Relaxed structures: Ba2LaTaO6

A uniaxial stress strained Ba2LaTaO6 along [1-100]. Positive strain is tensile. The atoms and the rest of the lattice relaxed, so that the only stress is the imposed one.

Ba2LaTaO6 (R-3), +0.8% uniaxial strain along [1-100], relaxed in HSE06 (our DFT code) (doubtful: the cells may differ in a second way, such as a distortion that only some of them made, so their differences needn't come from the stated change):
{"group": "P-1", "cell": {"a": 6.063, "b": 6.065, "c": 6.129, "alpha": 90.29, "beta": 119.24, "gamma": 119.84}, "sites": [["Ba", "2i", 0.4931, 0.2479, 0.7392], ["La", "1a", 0, 0, 0], ["O", "2i", 0.0098, 0.7743, 0.3184], ["O", "2i", 0.0677, 0.7219, 0.7977], ["O", "2i", 0.4561, 0.691, 0.6873], ["Ta", "1g", 0, 0.5, 0.5]]}

Ba2LaTaO6 (R-3), +0.8% uniaxial strain along [1-100], relaxed in PBEsol (our DFT code) (doubtful: the cells may differ in a second way, such as a distortion that only some of them made, so their differences needn't come from the stated change):
{"group": "P-1", "cell": {"a": 6.024, "b": 6.026, "c": 6.103, "alpha": 90.36, "beta": 119.09, "gamma": 119.86}, "sites": [["Ba", "2i", 0.4922, 0.2478, 0.7384], ["La", "1a", 0, 0, 0], ["O", "2i", 0.0102, 0.7784, 0.3208], ["O", "2i", 0.0733, 0.723, 0.8032], ["O", "2i", 0.4577, 0.6893, 0.6837], ["Ta", "1g", 0, 0.5, 0.5]]}

Ba2LaTaO6 (R-3), +0.8% uniaxial strain along [1-100], relaxed in r2SCAN (our DFT code) (doubtful: the cells may differ in a second way, such as a distortion that only some of them made, so their differences needn't come from the stated change):
{"group": "P-1", "cell": {"a": 6.076, "b": 6.078, "c": 6.138, "alpha": 90.32, "beta": 119.15, "gamma": 119.9}, "sites": [["Ba", "2i", 0.494, 0.248, 0.7404], ["La", "1a", 0, 0, 0], ["O", "2i", 0.0104, 0.7741, 0.3183], ["O", "2i", 0.0667, 0.7217, 0.7971], ["O", "2i", 0.4559, 0.6916, 0.688], ["Ta", "1g", 0, 0.5, 0.5]]}

Ba2LaTaO6 (R-3), +0.8% uniaxial strain along [1-100], relaxed in r2SCAN-L (VASP) (doubtful: the cells may differ in a second way, such as a distortion that only some of them made, so their differences needn't come from the stated change):
{"group": "P-1", "cell": {"a": 6.073, "b": 6.075, "c": 6.138, "alpha": 90.33, "beta": 119.14, "gamma": 119.89}, "sites": [["Ba", "2i", 0.4937, 0.2481, 0.7402], ["La", "1a", 0, 0, 0], ["O", "2i", 0.0101, 0.7757, 0.3185], ["O", "2i", 0.0684, 0.7223, 0.7994], ["O", "2i", 0.4573, 0.6915, 0.6875], ["Ta", "1g", 0, 0.5, 0.5]]}

Ba2LaTaO6 (R-3), +1.6% uniaxial strain along [1-100], relaxed in HSE06 (our DFT code) (doubtful: the cells may differ in a second way, such as a distortion that only some of them made, so their differences needn't come from the stated change):
{"group": "P-1", "cell": {"a": 6.049, "b": 6.05, "c": 6.14, "alpha": 118.9, "beta": 90.2, "gamma": 119.85}, "sites": [["Ba", "2i", 0.2473, 0.4932, 0.7375], ["La", "1a", 0, 0, 0], ["O", "2i", 0.2228, 0.9879, 0.6789], ["O", "2i", 0.2819, 0.9367, 0.2035], ["O", "2i", 0.308, 0.5439, 0.3119], ["Ta", "1f", 0.5, 0, 0.5]]}

Ba2LaTaO6 (R-3), +1.6% uniaxial strain along [1-100], relaxed in PBEsol (our DFT code) (doubtful: the cells may differ in a second way, such as a distortion that only some of them made, so their differences needn't come from the stated change):
{"group": "P-1", "cell": {"a": 6.009, "b": 6.011, "c": 6.112, "alpha": 90.27, "beta": 118.75, "gamma": 119.86}, "sites": [["Ba", "2i", 0.4926, 0.2473, 0.737], ["La", "1a", 0, 0, 0], ["O", "2i", 0.0131, 0.7818, 0.3239], ["O", "2i", 0.0684, 0.7185, 0.8021], ["O", "2i", 0.4578, 0.6901, 0.6849], ["Ta", "1g", 0, 0.5, 0.5]]}

Ba2LaTaO6 (R-3), +1.6% uniaxial strain along [1-100], relaxed in r2SCAN (our DFT code) (doubtful: the cells may differ in a second way, such as a distortion that only some of them made, so their differences needn't come from the stated change):
{"group": "P-1", "cell": {"a": 6.062, "b": 6.063, "c": 6.148, "alpha": 118.82, "beta": 90.23, "gamma": 119.9}, "sites": [["Ba", "2i", 0.2475, 0.4942, 0.739], ["La", "1a", 0, 0, 0], ["O", "2i", 0.2228, 0.9874, 0.6788], ["O", "2i", 0.2826, 0.9382, 0.204], ["O", "2i", 0.3072, 0.5441, 0.311], ["Ta", "1f", 0.5, 0, 0.5]]}

Ba2LaTaO6 (R-3), +1.6% uniaxial strain along [1-100], relaxed in r2SCAN-L (VASP) (doubtful: the cells may differ in a second way, such as a distortion that only some of them made, so their differences needn't come from the stated change):
{"group": "P-1", "cell": {"a": 6.059, "b": 6.061, "c": 6.146, "alpha": 118.8, "beta": 90.24, "gamma": 119.89}, "sites": [["Ba", "2i", 0.2476, 0.4941, 0.7389], ["La", "1a", 0, 0, 0], ["O", "2i", 0.2212, 0.9879, 0.6785], ["O", "2i", 0.2825, 0.9369, 0.2016], ["O", "2i", 0.3069, 0.5426, 0.3112], ["Ta", "1f", 0.5, 0, 0.5]]}

Ba2LaTaO6 (R-3), +2.4% uniaxial strain along [1-100], relaxed in HSE06 (our DFT code) (doubtful: the cells may differ in a second way, such as a distortion that only some of them made, so their differences needn't come from the stated change):
{"group": "P-1", "cell": {"a": 6.033, "b": 6.038, "c": 6.153, "alpha": 118.58, "beta": 90.13, "gamma": 119.85}, "sites": [["Ba", "2i", 0.2463, 0.4928, 0.7356], ["La", "1a", 0, 0, 0], ["O", "2i", 0.2206, 0.9862, 0.6772], ["O", "2i", 0.2844, 0.9401, 0.2048], ["O", "2i", 0.3071, 0.5441, 0.312], ["Ta", "1f", 0.5, 0, 0.5]]}

Ba2LaTaO6 (R-3), +2.4% uniaxial strain along [1-100], relaxed in PBEsol (our DFT code) (doubtful: the cells may differ in a second way, such as a distortion that only some of them made, so their differences needn't come from the stated change):
{"group": "P-1", "cell": {"a": 5.995, "b": 5.995, "c": 6.124, "alpha": 118.42, "beta": 90.19, "gamma": 119.86}, "sites": [["Ba", "2i", 0.2466, 0.4925, 0.7355], ["La", "1a", 0, 0, 0], ["O", "2i", 0.2154, 0.9838, 0.6737], ["O", "2i", 0.2842, 0.9351, 0.1992], ["O", "2i", 0.3099, 0.5422, 0.3143], ["Ta", "1f", 0.5, 0, 0.5]]}

Ba2LaTaO6 (R-3), +2.4% uniaxial strain along [1-100], relaxed in r2SCAN (our DFT code) (doubtful: the cells may differ in a second way, such as a distortion that only some of them made, so their differences needn't come from the stated change):
{"group": "P-1", "cell": {"a": 6.046, "b": 6.051, "c": 6.16, "alpha": 118.49, "beta": 90.15, "gamma": 119.9}, "sites": [["Ba", "2i", 0.2467, 0.494, 0.7374], ["La", "1a", 0, 0, 0], ["O", "2i", 0.2201, 0.9846, 0.6764], ["O", "2i", 0.2853, 0.9415, 0.2052], ["O", "2i", 0.3071, 0.5443, 0.3106], ["Ta", "1f", 0.5, 0, 0.5]]}

Ba2LaTaO6 (R-3), +2.4% uniaxial strain along [1-100], relaxed in r2SCAN-L (VASP) (doubtful: the cells may differ in a second way, such as a distortion that only some of them made, so their differences needn't come from the stated change):
{"group": "P-1", "cell": {"a": 6.042, "b": 6.05, "c": 6.159, "alpha": 118.48, "beta": 90.16, "gamma": 119.88}, "sites": [["Ba", "2i", 0.2467, 0.4938, 0.7374], ["La", "1a", 0, 0, 0], ["O", "2i", 0.2187, 0.986, 0.6764], ["O", "2i", 0.2854, 0.9404, 0.2028], ["O", "2i", 0.3061, 0.5428, 0.311], ["Ta", "1f", 0.5, 0, 0.5]]}

Ba2LaTaO6 (R-3), +2.4% uniaxial strain along [1-100], other dimensions held, relaxed in HSE06 (our DFT code):
{"group": "P-1", "cell": {"a": 6.086, "b": 6.086, "c": 6.123, "alpha": 61.6, "beta": 61.6, "gamma": 60.6}, "sites": [["Ba", "2i", 0.249, 0.2514, 0.2609], ["La", "1a", 0, 0, 0], ["O", "2i", 0.2272, 0.3184, 0.7013], ["O", "2i", 0.2538, 0.7839, 0.6713], ["O", "2i", 0.34, 0.7134, 0.208], ["Ta", "1h", 0.5, 0.5, 0.5]]}

Ba2LaTaO6 (R-3), +2.4% uniaxial strain along [1-100], other dimensions held, relaxed in PBEsol (our DFT code):
{"group": "P-1", "cell": {"a": 6.042, "b": 6.042, "c": 6.08, "alpha": 61.88, "beta": 61.88, "gamma": 60.88}, "sites": [["Ba", "2i", 0.249, 0.2523, 0.2608], ["La", "1a", 0, 0, 0], ["O", "2i", 0.2217, 0.3221, 0.7011], ["O", "2i", 0.2538, 0.7898, 0.6667], ["O", "2i", 0.344, 0.7117, 0.2028], ["Ta", "1h", 0.5, 0.5, 0.5]]}

Ba2LaTaO6 (R-3), +2.4% uniaxial strain along [1-100], other dimensions held, relaxed in r2SCAN (our DFT code):
{"group": "P-1", "cell": {"a": 6.095, "b": 6.095, "c": 6.132, "alpha": 61.67, "beta": 61.67, "gamma": 60.67}, "sites": [["Ba", "2i", 0.2493, 0.2513, 0.2596], ["La", "1a", 0, 0, 0], ["O", "2i", 0.2268, 0.3189, 0.7031], ["O", "2i", 0.2553, 0.7846, 0.6705], ["O", "2i", 0.3391, 0.7127, 0.2089], ["Ta", "1h", 0.5, 0.5, 0.5]]}

Ba2LaTaO6 (R-3), +2.4% uniaxial strain along [1-100], other dimensions held, relaxed in r2SCAN-L (VASP):
{"group": "P-1", "cell": {"a": 6.093, "b": 6.093, "c": 6.13, "alpha": 61.7, "beta": 61.7, "gamma": 60.69}, "sites": [["Ba", "2i", 0.2488, 0.2513, 0.2596], ["La", "1a", 0, 0, 0], ["O", "2i", 0.227, 0.3171, 0.7019], ["O", "2i", 0.2513, 0.7853, 0.6709], ["O", "2i", 0.3406, 0.7124, 0.2062], ["Ta", "1h", 0.5, 0.5, 0.5]]}
